Crystal record: Nb2Si3C5 (P3m1)

Nb2Si3C5 was built from Ti2Si3C5 (P3m1; itself made from SiC by substitution) by replacing Ti by Nb.

The geometry is from PBE (GPAW, 550 eV cutoff) under symmetry constraints. Values from the machine-learned potential MACE-MPA-0 follow a separate relaxation.

Computing times, on virtual CPUs of a shared server
Method | k-points | One run
PBE (GPAW) | 12×12×3 | 3.5 min on 4 CPUs
MACE-MPA-0 | n/a | under 1 s on 1 CPU
One run is the wall time to compute the 10-atom cell from scratch, at fixed geometry with those k-points, plus any analysis of its bands, orbitals and charges, which differs between methods.

A machine-learned potential finds that this structure, once disturbed, distorts and gains at least 133 meV per atom. The density of states is a broadened average over interpolated bands, and can be 20% or more from the value at the Fermi level itself. The formation energy's elemental references include diamond-cubic C.

The crystal is trigonal (P3m1). Its primitive cell in extended XYZ format, in Å:
10
Lattice="1.6 2.7712 0 -3.1999 0 0 0 0 13.5628" pbc="T T T"
C 0 0 12.557
C -1.6 0.924 5.051
C 0 1.847 1.987
C 0 0 7.545
C 0 1.847 10.072
Si 0 0 5.607
Si 0 0 10.67
Si 0 1.847 8.138
Nb 0 1.847 13.482
Nb -1.6 0.924 2.878

Method | Formation energy (eV/atom) | Volume per atom (Å³) | Density of states at E_F (states/eV per atom)
PBE | −0.015 | 12.03 | 0.38
MACE-MPA-0 | −0.079 | 11.97 | n/a

It has no band gap in PBE, and the states at the Fermi level are mainly Nb d.

At 0 K, MACE-MPA-0 finds it unstable against strain.